Relaxed structures: InAl5As3P3

A uniaxial stress strained InAl5As3P3 along [11-20]. Positive strain is tensile. Indices refer to the conventional cell of the ordered crystal (P3m1). The atoms and the rest of the lattice relaxed, so that the only stress is the imposed one.

InAl5As3P3 (P3m1), -0.75% uniaxial strain along [11-20], relaxed in HSE06 (VASP):
{"group": "Cm", "cell": {"a": 6.92, "b": 3.956, "c": 19.612, "beta": 90.18}, "sites": [["Al", "2a", 0.1663, 0.5, 0.8373], ["Al", "2a", 0.333, 0, 0.1546], ["Al", "2a", 0.3331, 0, 0.6692], ["Al", "2a", 0.4998, 0.5, 0.5105], ["Al", "2a", 0.4998, 0.5, 0.996], ["As", "2a", 0.1672, 0.5, 0.468], ["As", "2a", 0.3335, 0, 0.2789], ["As", "2a", 0.3338, 0, 0.7944], ["In", "2a", 0.1658, 0.5, 0.3344], ["P", "2a", 0.0003, 0, 0.117], ["P", "2a", 0.0004, 0, 0.6314], ["P", "2a", 0.1671, 0.5, 0.9581]]}

InAl5As3P3 (P3m1), -0.75% uniaxial strain along [11-20], relaxed in PBEsol (VASP):
{"group": "Cm", "cell": {"a": 6.922, "b": 3.956, "c": 19.599, "beta": 90.19}, "sites": [["Al", "2a", 0.1663, 0.5, 0.8374], ["Al", "2a", 0.333, 0, 0.1545], ["Al", "2a", 0.3331, 0, 0.669], ["Al", "2a", 0.4997, 0.5, 0.996], ["Al", "2a", 0.4998, 0.5, 0.5104], ["As", "2a", 0.1673, 0.5, 0.4679], ["As", "2a", 0.3335, 0, 0.2789], ["As", "2a", 0.3338, 0, 0.7944], ["In", "2a", 0.1657, 0.5, 0.3345], ["P", "2a", 0.0003, 0, 0.1171], ["P", "2a", 0.0004, 0, 0.6315], ["P", "2a", 0.1671, 0.5, "23/24"]]}

InAl5As3P3 (P3m1), -0.75% uniaxial strain along [11-20], relaxed in r2SCAN (VASP):
{"group": "Cm", "cell": {"a": 6.923, "b": 3.957, "c": 19.617, "beta": 90.18}, "sites": [["Al", "2a", 0.1663, 0.5, 0.8372], ["Al", "2a", 0.333, 0, 0.1546], ["Al", "2a", 0.3331, 0, 0.6693], ["Al", "2a", 0.4997, 0.5, 0.996], ["Al", "2a", 0.4998, 0.5, 0.5106], ["As", "2a", 0.1672, 0.5, 0.4683], ["As", "2a", 0.3336, 0, 0.2787], ["As", "2a", 0.3337, 0, 0.7944], ["In", "2a", 0.1659, 0.5, 0.3345], ["P", "2a", 0.0003, 0, 0.117], ["P", "2a", 0.0004, 0, 0.6315], ["P", "2a", 0.167, 0.5, 0.958]]}

InAl5As3P3 (P3m1), -1.5% uniaxial strain along [11-20], relaxed in HSE06 (VASP):
{"group": "Cm", "cell": {"a": 6.937, "b": 3.926, "c": 19.637, "beta": 90.35}, "sites": [["Al", "2a", 0.166, 0.5, 0.8374], ["Al", "2a", 0.3327, 0, 0.1547], ["Al", "2a", 0.3329, 0, 0.6693], ["Al", "2a", 0.4995, 0.5, 0.5106], ["Al", "2a", 0.4995, 0.5, 0.9961], ["As", "2a", 0.1677, 0.5, 0.468], ["As", "2a", 0.3337, 0, 0.2788], ["As", "2a", 0.3342, 0, 0.7943], ["In", "2a", 0.1649, 0.5, 0.3345], ["P", "2a", 0.0006, 0, 0.1169], ["P", "2a", 0.0008, 0, 0.6314], ["P", "2a", 0.1674, 0.5, 0.958]]}

InAl5As3P3 (P3m1), -1.5% uniaxial strain along [11-20], relaxed in PBEsol (VASP):
{"group": "Cm", "cell": {"a": 6.94, "b": 3.927, "c": 19.625, "beta": 90.37}, "sites": [["Al", "2a", 0.166, 0.5, 0.8375], ["Al", "2a", 0.3325, 0, 0.1545], ["Al", "2a", 0.3329, 0, 0.6691], ["Al", "2a", 0.4995, 0.5, 0.9961], ["Al", "2a", 0.4996, 0.5, 0.5105], ["As", "2a", 0.1678, 0.5, 0.4678], ["As", "2a", 0.3336, 0, 0.2788], ["As", "2a", 0.3343, 0, 0.7943], ["In", "2a", 0.1648, 0.5, 0.3346], ["P", "2a", 0.0006, 0, 0.117], ["P", "2a", 0.0009, 0, 0.6314], ["P", "2a", 0.1675, 0.5, 0.9582]]}

InAl5As3P3 (P3m1), -1.5% uniaxial strain along [11-20], relaxed in r2SCAN (VASP):
{"group": "Cm", "cell": {"a": 6.939, "b": 3.927, "c": 19.642, "beta": 90.36}, "sites": [["Al", "2a", 0.166, 0.5, 0.8373], ["Al", "2a", 0.3327, 0, 0.1547], ["Al", "2a", 0.3329, 0, 0.6694], ["Al", "2a", 0.4995, 0.5, 0.9961], ["Al", "2a", 0.4995, 0.5, 0.5107], ["As", "2a", 0.1677, 0.5, 0.4682], ["As", "2a", 0.3338, 0, 0.2786], ["As", "2a", 0.3341, 0, 0.7943], ["In", "2a", 0.1651, 0.5, 0.3347], ["P", "2a", 0.0006, 0, 0.1168], ["P", "2a", 0.0008, 0, 0.6314], ["P", "2a", 0.1674, 0.5, 0.9579]]}

InAl5As3P3 (P3m1), -2.25% uniaxial strain along [11-20], relaxed in HSE06 (VASP):
{"group": "Cm", "cell": {"a": 6.953, "b": 3.896, "c": 19.662, "beta": 90.52}, "sites": [["Al", "2a", 0.1656, 0.5, 0.8375], ["Al", "2a", 0.3323, 0, 0.1548], ["Al", "2a", 0.3327, 0, 0.6694], ["Al", "2a", 0.4992, 0.5, 0.9962], ["Al", "2a", 0.4993, 0.5, 0.5107], ["As", "2a", 0.1682, 0.5, 0.4679], ["As", "2a", 0.334, 0, 0.2787], ["As", "2a", 0.3346, 0, 0.7942], ["In", "2a", 0.1642, 0.5, 0.3347], ["P", "2a", 0.0009, 0, 0.1168], ["P", "2a", 0.0012, 0, 0.6313], ["P", "2a", 0.1678, 0.5, 0.9579]]}

InAl5As3P3 (P3m1), -2.25% uniaxial strain along [11-20], relaxed in PBEsol (VASP):
{"group": "Cm", "cell": {"a": 6.957, "b": 3.897, "c": 19.652, "beta": 90.55}, "sites": [["Al", "2a", 0.1656, 0.5, 0.8376], ["Al", "2a", 0.3321, 0, 0.1546], ["Al", "2a", 0.3326, 0, 0.6692], ["Al", "2a", 0.4992, 0.5, 0.9962], ["Al", "2a", 0.4993, 0.5, 0.5107], ["As", "2a", 0.1684, 0.5, 0.4677], ["As", "2a", 0.3339, 0, 0.2787], ["As", "2a", 0.3347, 0, 0.7941], ["In", "2a", 0.164, 0.5, 0.3348], ["P", "2a", 0.0009, 0, 0.1169], ["P", "2a", 0.0013, 0, 0.6313], ["P", "2a", 0.1679, 0.5, 0.9581]]}

InAl5As3P3 (P3m1), -2.25% uniaxial strain along [11-20], relaxed in r2SCAN (VASP):
{"group": "Cm", "cell": {"a": 6.955, "b": 3.897, "c": 19.667, "beta": 90.54}, "sites": [["Al", "2a", 0.1656, 0.5, 0.8374], ["Al", "2a", 0.3323, 0, 0.1547], ["Al", "2a", 0.3326, 0, 0.6695], ["Al", "2a", 0.4992, 0.5, 0.9961], ["Al", "2a", 0.4993, 0.5, 0.5108], ["As", "2a", 0.1683, 0.5, 0.4681], ["As", "2a", 0.334, 0, 0.2785], ["As", "2a", 0.3346, 0, 0.7942], ["In", "2a", 0.1642, 0.5, 0.3348], ["P", "2a", 0.0009, 0, 0.1167], ["P", "2a", 0.0012, 0, 0.6314], ["P", "2a", 0.1678, 0.5, 0.9578]]}

InAl5As3P3 (P3m1), -2.25% uniaxial strain along [11-20], other dimensions held, relaxed in HSE06 (VASP):
{"group": "Cm", "cell": {"a": 6.904, "b": 3.896, "c": 19.587, "beta": 90.0}, "sites": [["Al", "2a", 0, 0, 0.5107], ["Al", "2a", 0.1658, 0.5, 0.8375], ["Al", "2a", 0.3315, 0, 0.1547], ["Al", "2a", 0.3329, 0, 0.6694], ["Al", "2a", 0.499, 0.5, 0.9962], ["As", "2a", 0.169, 0.5, 0.4679], ["As", "2a", 0.3338, 0, 0.2785], ["As", "2a", 0.3348, 0, 0.7942], ["In", "2a", 0.1638, 0.5, 0.3348], ["P", "2a", 0.0002, 0, 0.1168], ["P", "2a", 0.0015, 0, 0.6314], ["P", "2a", 0.1676, 0.5, 0.958]]}

InAl5As3P3 (P3m1), -2.25% uniaxial strain along [11-20], other dimensions held, relaxed in PBEsol (VASP):
{"group": "Cm", "cell": {"a": 6.905, "b": 3.897, "c": 19.572, "beta": 90.0}, "sites": [["Al", "2a", 0.0003, 0, 0.5107], ["Al", "2a", 0.1658, 0.5, 0.8376], ["Al", "2a", 0.3312, 0, 0.1545], ["Al", "2a", 0.333, 0, 0.6692], ["Al", "2a", 0.4989, 0.5, 0.9961], ["As", "2a", 0.1694, 0.5, 0.4677], ["As", "2a", 0.3336, 0, 0.2785], ["As", "2a", 0.3349, 0, 0.7941], ["In", "2a", 0.1636, 0.5, 0.3349], ["P", "2a", 0, 0, 0.1169], ["P", "2a", 0.0017, 0, 0.6314], ["P", "2a", 0.1677, 0.5, 0.9582]]}

InAl5As3P3 (P3m1), -2.25% uniaxial strain along [11-20], other dimensions held, relaxed in r2SCAN (VASP):
{"group": "Cm", "cell": {"a": 6.906, "b": 3.897, "c": 19.592, "beta": 90.0}, "sites": [["Al", "2a", 0.0002, 0, 0.5108], ["Al", "2a", 0.1658, 0.5, 0.8374], ["Al", "2a", 0.3314, 0, 0.1547], ["Al", "2a", 0.333, 0, 0.6695], ["Al", "2a", 0.4989, 0.5, 0.9961], ["As", "2a", 0.1693, 0.5, 0.4681], ["As", "2a", 0.3336, 0, 0.2784], ["As", "2a", 0.3348, 0, 0.7942], ["In", "2a", 0.1637, 0.5, 0.3349], ["P", "2a", 0.0001, 0, 0.1167], ["P", "2a", 0.0016, 0, 0.6314], ["P", "2a", 0.1676, 0.5, 0.9578]]}
